Relaxed structures from a DFT study of Pb on C's site in C (Fd-3m)

They can include metastable forms and reference structures, such as a clean host or a free molecule. Learned potentials proposed many of the starting structures, and made any amorphous part.

A periodic cell (C127Pb), relaxed in r2SCAN:
128
Lattice="7.1195 -7.1195 0 7.1195 0 7.1195 0 -7.1195 7.1195" pbc="T T T"
C 4.86 -3.969 1.328
C 3.152 -2.261 1.329
C 6.46 -5.574 1.545
C 1.549 -0.662 1.551
C 3.991 -4.891 2.226
C 2.228 -3.129 2.227
C 7.593 -8.512 2.281
C 5.726 -6.647 2.28
C 6.678 -7.563 3.126
C 4.861 -5.789 3.148
C 8.454 -5.787 3.126
C 3.114 -4.007 3.111
C 6.68 -3.97 3.148
C 1.333 -2.261 3.148
C 4.898 -2.223 3.111
C 3.152 -0.442 3.148
C 7.568 -10.235 4.002
C 5.784 -8.455 4.006
C 9.348 -8.459 4.016
C 4.004 -6.672 4.002
C 7.564 -6.675 4.012
C 2.228 -4.891 3.989
C 5.78 -4.891 4.016
C 4.004 -3.115 4.003
C 6.677 -9.344 4.893
C 4.897 -7.565 4.894
C 8.456 -7.565 4.898
C 3.151 -5.788 4.857
C 6.675 -5.785 4.898
C 10.234 -5.785 4.893
C 1.332 -3.969 4.857
C 4.898 -4.007 4.894
C 8.456 -4.006 4.894
C 6.68 -2.26 4.857
C 3.115 -2.223 4.894
C 4.861 -0.441 4.857
C 7.593 -11.957 5.724
C 2.282 -6.644 5.723
C 5.784 -10.231 5.782
C 9.347 -10.221 5.778
C 4.007 -8.454 5.783
C 7.563 -8.453 5.784
C 11.11 -8.458 5.779
C 5.786 -6.675 5.784
C 9.342 -6.674 5.784
C 4.018 -4.891 5.778
C 7.565 -4.897 5.784
C 5.78 -3.128 5.779
C 1.549 -5.568 6.454
C 6.46 -0.656 6.46
C 6.677 -11.112 6.674
C 4.897 -9.344 6.672
C 8.456 -9.339 6.672
C 3.129 -7.563 6.675
C 6.676 -7.564 6.673
C 10.229 -7.565 6.672
C 4.902 -5.785 6.672
C 8.455 -5.785 6.673
C 12.002 -5.786 6.674
C 3.151 -3.97 6.676
C 6.675 -4.011 6.672
C 10.234 -4.006 6.673
C 4.861 -2.26 6.677
C 8.453 -2.238 6.675
C 9.402 -11.955 7.53
C 12.845 -8.512 7.534
Pb 7.572 -13.794 7.563
C 5.725 -11.957 7.59
C 4.004 -10.235 7.565
C 7.563 -10.226 7.562
C 11.124 -10.234 7.559
C 2.283 -8.514 7.594
C 5.786 -8.453 7.561
C 9.342 -8.453 7.563
C 4.013 -6.675 7.562
C 7.564 -6.675 7.562
C 11.115 -6.675 7.562
C 5.786 -4.897 7.563
C 9.342 -4.897 7.561
C 7.564 -3.124 7.562
C 8.453 -11.111 8.45
C 3.129 -5.787 8.45
C 6.675 -9.339 8.452
C 10.234 -9.343 8.452
C 4.902 -7.565 8.452
C 8.455 -7.564 8.451
C 12.002 -7.563 8.45
C 6.676 -5.786 8.451
C 10.229 -5.784 8.453
C 4.897 -4.006 8.452
C 8.456 -4.011 8.453
C 6.678 -2.238 8.45
C 11.127 -12.015 9.342
C 5.78 -10.221 9.346
C 9.344 -10.231 9.341
C 12.904 -10.238 9.342
C 4.018 -8.459 9.346
C 7.564 -8.453 9.34
C 11.12 -8.454 9.342
C 5.786 -6.674 9.34
C 9.342 -6.675 9.34
C 7.563 -4.897 9.34
C 9.402 -13.826 9.402
C 7.534 -11.956 9.401
C 10.235 -11.125 10.231
C 8.456 -9.343 10.231
C 12.016 -9.344 10.231
C 6.675 -7.565 10.226
C 10.234 -7.564 10.231
C 4.897 -5.785 10.231
C 8.456 -5.784 10.226
C 6.677 -4.006 10.231
C 11.124 -13.797 11.123
C 9.344 -12.015 11.125
C 12.904 -12.014 11.118
C 7.563 -10.234 11.122
C 11.123 -10.234 11.122
C 5.78 -8.458 11.108
C 9.344 -8.454 11.118
C 7.563 -6.675 11.113
C 12.016 -11.125 12.012
C 10.235 -9.344 12.013
C 8.453 -7.562 11.998
C 6.677 -5.786 11.999
C 12.845 -13.822 12.844
C 7.534 -8.513 12.843
C 11.12 -12.014 12.902
C 9.344 -10.238 12.902

A periodic cell (C127Pb, charge +2), relaxed in r2SCAN:
128
Lattice="7.1195 -7.1195 0 7.1195 0 7.1195 0 -7.1195 7.1195" pbc="T T T"
C 4.85 -3.966 1.341
C 3.151 -2.259 1.338
C 6.421 -5.572 1.55
C 1.544 -0.67 1.565
C 3.99 -4.89 2.23
C 2.23 -3.129 2.23
C 7.594 -8.519 2.291
C 5.732 -6.658 2.276
C 6.678 -7.566 3.132
C 8.458 -5.795 3.13
C 3.108 -4.005 3.114
C 6.652 -3.978 3.142
C 4.893 -2.224 3.114
C 4.851 -5.78 3.153
C 1.331 -2.263 3.154
C 3.152 -0.447 3.152
C 7.568 -10.234 4.005
C 5.784 -8.456 4.009
C 9.35 -8.46 4.02
C 4.007 -6.676 4.002
C 7.565 -6.677 4.015
C 2.23 -4.889 3.99
C 5.781 -4.895 4.018
C 4.008 -3.115 4.005
C 6.674 -9.343 4.896
C 4.897 -7.564 4.896
C 8.454 -7.566 4.902
C 3.152 -5.782 4.858
C 6.675 -5.785 4.901
C 10.23 -5.785 4.896
C 1.33 -3.966 4.855
C 4.893 -4.005 4.896
C 8.454 -4.007 4.897
C 6.652 -2.251 4.867
C 3.108 -2.225 4.895
C 4.851 -0.45 4.856
C 7.593 -11.95 5.719
C 2.294 -6.644 5.721
C 5.784 -10.231 5.783
C 9.349 -10.22 5.779
C 4.011 -8.455 5.784
C 7.564 -8.453 5.786
C 11.11 -8.459 5.78
C 5.788 -6.676 5.787
C 9.341 -6.674 5.786
C 4.024 -4.89 5.78
C 7.565 -4.896 5.787
C 5.781 -3.126 5.785
C 1.543 -5.56 6.445
C 6.421 -0.657 6.459
C 6.678 -11.109 6.673
C 4.897 -9.343 6.675
C 8.454 -9.338 6.673
C 3.133 -7.561 6.677
C 6.675 -7.564 6.675
C 10.222 -7.565 6.674
C 4.903 -5.784 6.674
C 8.452 -5.785 6.676
C 11.987 -5.785 6.675
C 3.151 -3.97 6.672
C 6.675 -4.01 6.675
C 10.23 -4.005 6.676
C 4.851 -2.263 6.669
C 8.457 -2.238 6.685
C 9.412 -11.953 7.536
C 12.853 -8.503 7.549
Pb 7.598 -13.792 7.564
C 5.733 -11.964 7.58
C 4.007 -10.237 7.561
C 7.565 -10.225 7.562
C 11.127 -10.231 7.568
C 2.293 -8.516 7.593
C 5.788 -8.453 7.563
C 9.341 -8.453 7.565
C 4.019 -6.675 7.565
C 7.565 -6.674 7.564
C 11.111 -6.674 7.564
C 5.788 -4.896 7.566
C 9.341 -4.896 7.564
C 7.565 -3.123 7.567
C 8.457 -11.111 8.444
C 6.675 -9.339 8.454
C 10.23 -9.343 8.453
C 4.903 -7.565 8.455
C 8.452 -7.563 8.453
C 11.987 -7.563 8.454
C 3.133 -5.788 8.452
C 6.675 -5.785 8.454
C 10.222 -5.783 8.455
C 4.897 -4.006 8.454
C 8.454 -4.011 8.456
C 6.679 -2.24 8.456
C 11.13 -12.013 9.345
C 5.781 -10.222 9.344
C 9.346 -10.232 9.345
C 12.903 -10.237 9.346
C 4.024 -8.459 9.349
C 7.565 -8.452 9.342
C 11.117 -8.456 9.347
C 5.788 -6.673 9.342
C 9.341 -6.675 9.342
C 7.564 -4.896 9.343
C 9.414 -13.825 9.408
C 7.567 -11.987 9.373
C 10.233 -11.126 10.233
C 8.454 -9.342 10.232
C 12.013 -9.344 10.235
C 6.675 -7.564 10.228
C 10.23 -7.563 10.233
C 4.897 -5.785 10.233
C 8.454 -5.783 10.227
C 6.674 -4.006 10.233
C 11.127 -13.792 11.127
C 9.346 -12.014 11.127
C 12.903 -12.012 11.12
C 7.579 -10.234 11.124
C 11.123 -10.234 11.124
C 5.781 -8.454 11.112
C 9.346 -8.454 11.122
C 7.565 -6.671 11.114
C 12.013 -11.124 12.014
C 10.233 -9.342 12.015
C 8.458 -7.553 11.999
C 6.677 -5.783 11.997
C 12.852 -13.81 12.853
C 11.117 -12.011 12.901
C 9.346 -10.236 12.904
C 7.567 -8.481 12.876

A periodic cell (C127Pb, charge +2, atomic moments summing to 1.6 μB), relaxed in r2SCAN:
128
Lattice="7.1195 -7.1195 0 7.1195 0 7.1195 0 -7.1195 7.1195" pbc="T T T"
C 4.861 -3.969 1.34
C 3.15 -2.262 1.341
C 6.441 -5.561 1.559
C 1.538 -0.682 1.573
C 3.994 -4.893 2.225
C 2.229 -3.132 2.228
C 7.587 -8.524 2.293
C 5.738 -6.664 2.273
C 6.679 -7.569 3.136
C 4.861 -5.779 3.149
C 8.455 -5.791 3.134
C 3.116 -4.006 3.111
C 6.665 -3.97 3.148
C 4.897 -2.224 3.111
C 1.338 -2.268 3.156
C 3.151 -0.452 3.151
C 7.564 -10.234 4.002
C 5.781 -8.457 4.009
C 9.349 -8.461 4.02
C 4.006 -6.678 4.001
C 7.564 -6.677 4.017
C 2.229 -4.889 3.985
C 5.782 -4.893 4.018
C 4.007 -3.115 4.003
C 1.338 -3.962 4.849
C 6.676 -9.343 4.895
C 4.896 -7.564 4.896
C 8.456 -7.567 4.902
C 3.151 -5.778 4.854
C 6.675 -5.786 4.902
C 10.234 -5.786 4.895
C 4.897 -4.006 4.894
C 8.456 -4.008 4.896
C 6.665 -2.26 4.857
C 3.116 -2.224 4.894
C 4.861 -0.451 4.856
C 7.586 -11.945 5.712
C 2.278 -6.649 5.722
C 5.781 -10.229 5.779
C 9.348 -10.218 5.777
C 4.005 -8.455 5.782
C 7.562 -8.452 5.785
C 11.113 -8.457 5.78
C 5.785 -6.676 5.785
C 9.343 -6.674 5.785
C 4.019 -4.89 5.777
C 7.565 -4.898 5.786
C 5.782 -3.13 5.78
C 1.538 -5.548 6.432
C 6.441 -0.669 6.446
C 6.68 -11.103 6.668
C 4.896 -9.341 6.672
C 8.456 -9.336 6.671
C 3.127 -7.56 6.676
C 6.675 -7.564 6.674
C 10.228 -7.565 6.672
C 4.901 -5.785 6.672
C 8.454 -5.786 6.674
C 11.997 -5.787 6.674
C 3.15 -3.968 6.664
C 6.675 -4.013 6.673
C 10.233 -4.008 6.673
C 4.861 -2.261 6.665
C 8.454 -2.245 6.678
C 9.396 -11.956 7.538
Pb 7.587 -13.795 7.563
C 5.739 -11.965 7.572
C 4.006 -10.236 7.558
C 7.564 -10.221 7.56
C 11.126 -10.233 7.566
C 2.277 -8.513 7.586
C 5.785 -8.452 7.561
C 9.342 -8.452 7.563
C 12.859 -8.503 7.552
C 4.013 -6.675 7.562
C 7.564 -6.675 7.562
C 11.115 -6.675 7.562
C 5.785 -4.898 7.563
C 9.343 -4.898 7.561
C 7.564 -3.128 7.564
C 8.454 -11.105 8.446
C 3.127 -5.79 8.448
C 6.675 -9.336 8.451
C 10.233 -9.342 8.451
C 4.901 -7.565 8.452
C 8.454 -7.563 8.45
C 11.997 -7.563 8.451
C 6.675 -5.786 8.451
C 10.228 -5.785 8.452
C 4.896 -4.008 8.452
C 8.456 -4.014 8.454
C 6.68 -2.247 8.456
C 11.125 -12.015 9.342
C 5.782 -10.22 9.344
C 9.346 -10.23 9.343
C 12.901 -10.241 9.345
C 4.019 -8.459 9.347
C 7.565 -8.452 9.339
C 11.12 -8.457 9.344
C 5.785 -6.674 9.339
C 9.343 -6.675 9.339
C 7.562 -4.897 9.339
C 9.398 -13.82 9.403
C 7.555 -11.966 9.391
C 10.233 -11.125 10.231
C 8.456 -9.341 10.228
C 12.014 -9.345 10.233
C 6.675 -7.564 10.223
C 10.233 -7.564 10.229
C 4.896 -5.785 10.229
C 8.456 -5.783 10.222
C 6.676 -4.007 10.23
C 11.126 -13.792 11.124
C 9.346 -12.014 11.127
C 12.9 -12.012 11.115
C 7.574 -10.234 11.122
C 11.122 -10.235 11.122
C 5.782 -8.457 11.107
C 9.346 -8.455 11.117
C 7.564 -6.673 11.108
C 12.014 -11.124 12.011
C 10.233 -9.344 12.012
C 8.454 -7.558 11.991
C 6.679 -5.781 11.989
C 12.858 -13.805 12.851
C 11.12 -12.012 12.9
C 9.346 -10.239 12.901
C 7.555 -8.503 12.853

A periodic cell (C127Pb, charge +4), relaxed in r2SCAN:
128
Lattice="7.1195 -7.1195 0 7.1195 0 7.1195 0 -7.1195 7.1195" pbc="T T T"
C 4.857 -3.964 1.356
C 3.146 -2.263 1.352
C 6.438 -5.548 1.572
C 1.539 -0.695 1.589
C 3.997 -4.892 2.227
C 2.23 -3.132 2.23
C 7.584 -8.524 2.295
C 5.753 -6.667 2.268
C 6.678 -7.568 3.143
C 8.451 -5.789 3.142
C 3.112 -4.005 3.114
C 4.891 -2.223 3.113
C 4.858 -5.765 3.155
C 6.65 -3.965 3.155
C 1.339 -2.271 3.163
C 3.148 -0.459 3.157
C 7.561 -10.234 4.005
C 5.782 -8.457 4.012
C 9.35 -8.46 4.023
C 4.01 -6.683 4.002
C 7.565 -6.676 4.021
C 2.23 -4.889 3.987
C 5.784 -4.891 4.021
C 4.01 -3.115 4.005
C 1.34 -3.958 4.847
C 6.672 -9.341 4.898
C 4.894 -7.564 4.899
C 8.453 -7.566 4.907
C 3.148 -5.769 4.853
C 6.673 -5.786 4.907
C 10.232 -5.785 4.9
C 4.891 -4.006 4.896
C 8.454 -4.008 4.899
C 6.65 -2.264 4.854
C 3.113 -2.224 4.895
C 4.857 -0.463 4.854
C 7.583 -11.945 5.715
C 2.272 -6.656 5.728
C 5.782 -10.227 5.781
C 9.349 -10.216 5.78
C 4.006 -8.455 5.784
C 7.564 -8.451 5.788
C 11.117 -8.457 5.782
C 5.786 -6.675 5.789
C 9.346 -6.674 5.789
C 4.019 -4.89 5.78
C 7.567 -4.898 5.788
C 5.785 -3.131 5.781
C 1.539 -5.533 6.42
C 6.438 -0.679 6.436
C 6.678 -11.098 6.671
C 4.894 -9.34 6.674
C 8.453 -9.333 6.674
C 3.124 -7.559 6.679
C 6.672 -7.562 6.677
C 10.226 -7.564 6.675
C 4.897 -5.785 6.675
C 8.452 -5.787 6.677
C 11.995 -5.788 6.678
C 3.146 -3.966 6.657
C 6.673 -4.016 6.676
C 10.232 -4.009 6.675
C 4.857 -2.264 6.653
C 8.451 -2.249 6.679
Pb 7.593 -13.795 7.567
C 5.753 -11.973 7.57
C 9.389 -11.959 7.551
C 4.01 -10.237 7.554
C 7.565 -10.219 7.563
C 11.129 -10.231 7.576
C 2.272 -8.511 7.58
C 5.786 -8.451 7.563
C 9.346 -8.451 7.565
C 12.874 -8.494 7.56
C 4.013 -6.674 7.565
C 7.566 -6.674 7.564
C 11.119 -6.674 7.564
C 5.786 -4.898 7.565
C 9.345 -4.898 7.564
C 7.565 -3.13 7.566
C 8.45 -11.099 8.451
C 6.673 -9.333 8.453
C 10.232 -9.34 8.454
C 4.897 -7.564 8.454
C 8.452 -7.562 8.451
C 11.996 -7.561 8.451
C 3.124 -5.79 8.451
C 6.672 -5.786 8.452
C 10.226 -5.784 8.454
C 4.894 -4.009 8.454
C 8.453 -4.016 8.456
C 6.679 -2.251 8.458
C 11.125 -12.014 9.345
C 5.784 -10.218 9.348
C 9.349 -10.228 9.346
C 12.901 -10.241 9.348
C 4.02 -8.458 9.349
C 7.567 -8.451 9.341
C 11.123 -8.456 9.347
C 5.786 -6.673 9.34
C 9.346 -6.675 9.34
C 7.564 -4.897 9.341
C 9.394 -13.814 9.403
C 7.563 -11.967 9.393
C 10.231 -11.125 10.234
C 8.454 -9.34 10.23
C 12.012 -9.345 10.235
C 6.673 -7.563 10.222
C 10.232 -7.563 10.229
C 4.894 -5.785 10.23
C 8.453 -5.783 10.222
C 6.672 -4.007 10.231
C 11.129 -13.786 11.127
C 9.349 -12.013 11.131
C 12.901 -12.011 11.117
C 7.584 -10.234 11.124
C 11.124 -10.234 11.124
C 5.784 -8.458 11.108
C 9.349 -8.455 11.118
C 7.565 -6.672 11.108
C 12.012 -11.123 12.013
C 10.231 -9.344 12.014
C 8.451 -7.56 11.987
C 6.677 -5.781 11.986
C 12.872 -13.801 12.861
C 11.123 -12.012 12.902
C 9.349 -10.24 12.902
C 7.563 -8.501 12.856

A periodic cell (C127Pb, charge +1, atomic moments summing to 0.8 μB), relaxed in r2SCAN:
128
Lattice="7.1195 -7.1195 0 7.1195 0 7.1195 0 -7.1195 7.1195" pbc="T T T"
C 4.855 -3.968 1.332
C 3.152 -2.259 1.333
C 6.433 -5.574 1.544
C 1.546 -0.666 1.558
C 3.988 -4.89 2.226
C 2.228 -3.128 2.227
C 7.592 -8.516 2.285
C 5.726 -6.655 2.276
C 6.678 -7.565 3.128
C 4.855 -5.784 3.148
C 8.456 -5.792 3.126
C 3.112 -4.005 3.111
C 6.665 -3.975 3.141
C 1.332 -2.262 3.15
C 4.896 -2.223 3.111
C 3.153 -0.444 3.149
C 7.567 -10.233 4.002
C 5.782 -8.455 4.006
C 9.347 -8.459 4.016
C 4.004 -6.673 4
C 7.563 -6.676 4.012
C 2.228 -4.889 3.987
C 5.779 -4.893 4.015
C 4.005 -3.114 4.002
C 6.675 -9.342 4.893
C 4.896 -7.563 4.893
C 8.455 -7.565 4.898
C 3.152 -5.783 4.855
C 6.675 -5.784 4.898
C 10.231 -5.784 4.893
C 1.332 -3.966 4.854
C 4.896 -4.005 4.893
C 8.454 -4.005 4.894
C 6.665 -2.252 4.863
C 3.112 -2.223 4.893
C 4.855 -0.443 4.855
C 7.592 -11.951 5.718
C 2.288 -6.642 5.72
C 5.782 -10.23 5.78
C 9.347 -10.219 5.777
C 4.008 -8.453 5.781
C 7.562 -8.452 5.783
C 11.108 -8.457 5.778
C 5.786 -6.675 5.783
C 9.34 -6.673 5.784
C 4.02 -4.889 5.777
C 7.563 -4.895 5.784
C 5.779 -3.126 5.781
C 1.546 -5.562 6.447
C 6.432 -0.653 6.46
C 6.678 -11.109 6.67
C 4.896 -9.342 6.671
C 8.454 -9.337 6.67
C 3.131 -7.561 6.674
C 6.675 -7.563 6.672
C 10.225 -7.564 6.671
C 4.902 -5.783 6.671
C 8.453 -5.784 6.672
C 11.991 -5.784 6.672
C 3.152 -3.968 6.671
C 6.675 -4.009 6.672
C 10.231 -4.004 6.672
C 4.855 -2.26 6.672
C 8.455 -2.237 6.68
C 9.408 -11.952 7.531
C 12.845 -8.507 7.543
Pb 7.588 -13.794 7.561
C 5.726 -11.96 7.579
C 4.004 -10.235 7.561
C 7.563 -10.224 7.559
C 11.124 -10.231 7.562
C 2.288 -8.514 7.593
C 5.786 -8.452 7.56
C 9.339 -8.452 7.562
C 4.016 -6.674 7.561
C 7.563 -6.673 7.561
C 11.11 -6.674 7.561
C 5.786 -4.895 7.563
C 9.34 -4.895 7.561
C 7.563 -3.123 7.564
C 8.456 -11.11 8.443
C 3.131 -5.787 8.449
C 6.675 -9.338 8.451
C 10.231 -9.343 8.451
C 4.902 -7.564 8.452
C 8.452 -7.563 8.45
C 11.991 -7.563 8.451
C 6.675 -5.784 8.451
C 10.225 -5.783 8.452
C 4.896 -4.005 8.451
C 8.454 -4.01 8.453
C 6.678 -2.238 8.453
C 11.127 -12.013 9.342
C 5.779 -10.221 9.342
C 9.343 -10.231 9.341
C 12.902 -10.237 9.343
C 4.02 -8.458 9.346
C 7.563 -8.451 9.339
C 11.116 -8.455 9.343
C 5.785 -6.672 9.339
C 9.339 -6.674 9.34
C 7.562 -4.895 9.339
C 9.408 -13.825 9.404
C 7.552 -11.973 9.382
C 10.233 -11.125 10.23
C 8.454 -9.342 10.229
C 12.013 -9.343 10.231
C 6.674 -7.563 10.225
C 10.231 -7.563 10.23
C 4.896 -5.784 10.23
C 8.454 -5.782 10.225
C 6.675 -4.005 10.23
C 11.124 -13.793 11.123
C 9.343 -12.013 11.124
C 12.901 -12.012 11.117
C 7.569 -10.233 11.121
C 11.121 -10.233 11.121
C 5.779 -8.454 11.108
C 9.343 -8.453 11.119
C 7.563 -6.671 11.111
C 12.013 -11.123 12.011
C 10.233 -9.342 12.012
C 8.456 -7.555 11.997
C 6.677 -5.782 11.995
C 12.845 -13.812 12.847
C 11.116 -12.011 12.899
C 9.343 -10.235 12.901
C 7.552 -8.493 12.86

A periodic cell (C127Pb, charge +3, atomic moments summing to 2.4 μB), relaxed in r2SCAN:
128
Lattice="7.1195 -7.1195 0 7.1195 0 7.1195 0 -7.1195 7.1195" pbc="T T T"
C 4.86 -3.967 1.343
C 3.153 -2.261 1.345
C 6.449 -5.553 1.568
C 1.573 -0.678 1.572
C 3.991 -4.89 2.226
C 2.23 -3.127 2.226
C 7.582 -8.502 2.274
C 5.734 -6.659 2.277
C 6.68 -7.561 3.134
C 8.455 -5.784 3.135
C 3.115 -4.004 3.111
C 1.344 -2.262 3.15
C 4.897 -2.223 3.11
C 3.152 -0.456 3.148
C 4.858 -5.774 3.151
C 6.664 -3.965 3.15
C 7.564 -10.233 4.001
C 5.785 -8.456 4.006
C 9.348 -8.457 4.016
C 4.005 -6.68 4.002
C 7.566 -6.673 4.016
C 2.229 -4.89 3.986
C 5.782 -4.89 4.018
C 4.006 -3.114 4.001
C 6.677 -9.341 4.894
C 4.899 -7.563 4.894
C 8.457 -7.563 4.901
C 3.152 -5.771 4.855
C 6.676 -5.783 4.901
C 10.234 -5.784 4.894
C 1.344 -3.965 4.852
C 4.897 -4.004 4.892
C 8.457 -4.006 4.894
C 6.664 -2.261 4.852
C 3.115 -2.223 4.891
C 4.858 -0.453 4.851
C 7.581 -11.964 5.728
C 2.276 -6.664 5.729
C 5.785 -10.229 5.778
C 9.349 -10.219 5.776
C 4.012 -8.456 5.779
C 7.565 -8.451 5.783
C 11.111 -8.456 5.776
C 5.789 -6.674 5.784
C 9.344 -6.672 5.784
C 4.021 -4.89 5.777
C 7.567 -4.895 5.784
C 5.782 -3.129 5.777
C 1.573 -5.547 6.431
C 6.449 -0.673 6.434
C 6.68 -11.103 6.673
C 4.9 -9.34 6.671
C 8.456 -9.334 6.671
C 3.137 -7.56 6.673
C 6.678 -7.562 6.673
C 10.228 -7.563 6.671
C 4.905 -5.783 6.671
C 8.455 -5.785 6.672
C 11.997 -5.786 6.672
C 3.153 -3.966 6.657
C 6.676 -4.012 6.671
C 10.234 -4.007 6.671
C 4.86 -2.26 6.659
C 8.454 -2.245 6.672
C 12.855 -8.505 7.548
Pb 7.566 -13.791 7.563
C 5.736 -11.961 7.573
C 9.396 -11.964 7.551
C 4.005 -10.232 7.554
C 7.566 -10.221 7.56
C 11.125 -10.233 7.567
C 2.277 -8.501 7.571
C 5.789 -8.451 7.56
C 9.344 -8.451 7.561
C 4.02 -6.673 7.561
C 7.567 -6.673 7.561
C 11.115 -6.673 7.561
C 5.789 -4.895 7.562
C 9.344 -4.895 7.56
C 7.567 -3.125 7.561
C 8.454 -11.101 8.449
C 8.455 -7.561 8.449
C 11.997 -7.56 8.449
C 3.137 -5.786 8.448
C 6.678 -5.784 8.449
C 6.68 -2.243 8.448
C 6.676 -9.334 8.45
C 10.234 -9.339 8.451
C 4.905 -7.563 8.45
C 10.228 -5.783 8.451
C 4.9 -4.006 8.45
C 8.457 -4.012 8.45
C 11.131 -12.01 9.343
C 5.782 -10.217 9.344
C 9.349 -10.228 9.342
C 12.904 -10.237 9.343
C 4.021 -8.456 9.344
C 7.567 -8.451 9.337
C 11.122 -8.455 9.343
C 5.789 -6.672 9.337
C 9.344 -6.674 9.337
C 7.565 -4.895 9.338
C 9.396 -13.801 9.393
C 7.556 -11.956 9.399
C 10.236 -11.123 10.23
C 8.457 -9.34 10.227
C 12.016 -9.342 10.231
C 6.676 -7.563 10.22
C 10.234 -7.562 10.228
C 4.899 -5.783 10.227
C 8.456 -5.783 10.22
C 6.677 -4.005 10.227
C 11.124 -13.786 11.119
C 9.349 -12.01 11.127
C 12.904 -12.009 11.115
C 7.576 -10.233 11.12
C 11.126 -10.233 11.12
C 5.782 -8.456 11.103
C 9.349 -8.456 11.114
C 7.566 -6.674 11.106
C 12.016 -11.123 12.01
C 10.236 -9.343 12.01
C 8.454 -7.562 11.987
C 6.679 -5.785 11.987
C 12.852 -13.806 12.844
C 7.555 -8.509 12.842
C 11.122 -12.01 12.898
C 9.349 -10.238 12.898
